Relaxed structures: Sn2Si2Ge3C

Biaxial strain was applied to Sn2Si2Ge3C in the (100) plane. Positive strain is tensile. Indices refer to the conventional cell of the ordered crystal (Cm). The atoms and the rest of the lattice relaxed, so that the only stress is the imposed one.

Sn2Si2Ge3C (Cm), -1.5% biaxial strain in the (100) plane, relaxed in PBE:
{"group": "Cm", "cell": {"a": 14.845, "b": 3.822, "c": 6.846, "beta": 117.25}, "sites": [["C", "2a", 0.3551, 0.5, 0.5183], ["Ge", "2a", 0.0943, 0, 0.4498], ["Ge", "2a", 0.148, 0, 0.8347], ["Ge", "2a", 0.4095, 0.5, 0.291], ["Si", "2a", 0.0746, 0.5, 0.9047], ["Si", "2a", 0.3945, 0, 0.6707], ["Sn", "2a", 0.18, 0.5, 0.3348], ["Sn", "2a", 0.3441, 0, 0.996]]}

Sn2Si2Ge3C (Cm), +1.5% biaxial strain in the (100) plane, relaxed in PBE:
{"group": "Cm", "cell": {"a": 14.783, "b": 3.939, "c": 7.054, "beta": 118.2}, "sites": [["C", "2a", 0.146, 0, 0.4839], ["Ge", "2a", 0.0928, 0, 0.7085], ["Ge", "2a", 0.3524, 0.5, 0.1685], ["Ge", "2a", 0.4047, 0.5, 0.548], ["Si", "2a", 0.1058, 0.5, 0.3293], ["Si", "2a", 0.4225, 0, 0.0965], ["Sn", "2a", 0.1526, 0.5, 0.9983], ["Sn", "2a", 0.3234, 0, 0.6669]]}

Sn2Si2Ge3C (Cm), +3% biaxial strain in the (100) plane, relaxed in PBE:
{"group": "Cm", "cell": {"a": 14.763, "b": 3.997, "c": 7.158, "beta": 118.65}, "sites": [["C", "2a", 0.3538, 0.5, 0.5148], ["Ge", "2a", 0.0959, 0, 0.4529], ["Ge", "2a", 0.1471, 0, 0.8297], ["Ge", "2a", 0.4063, 0.5, 0.2917], ["Si", "2a", 0.0787, 0.5, 0.9036], ["Si", "2a", 0.3941, 0, 0.6707], ["Sn", "2a", 0.1754, 0.5, 0.3326], ["Sn", "2a", 0.3487, 0, 0.0041]]}

Sn2Si2Ge3C (Cm), +3% biaxial strain in the (100) plane, other dimensions held, relaxed in PBE:
{"group": "Cm", "cell": {"a": 14.908, "b": 3.997, "c": 7.158, "beta": 118.44}, "sites": [["C", "2a", 0.3539, 0.5, 0.5152], ["Ge", "2a", 0.0952, 0, 0.4511], ["Ge", "2a", 0.1471, 0, 0.8287], ["Ge", "2a", 0.4066, 0.5, 0.292], ["Si", "2a", 0.0788, 0.5, 0.9033], ["Si", "2a", 0.395, 0, 0.673], ["Sn", "2a", 0.1761, 0.5, 0.333], ["Sn", "2a", 0.3474, 0, 0.0037]]}
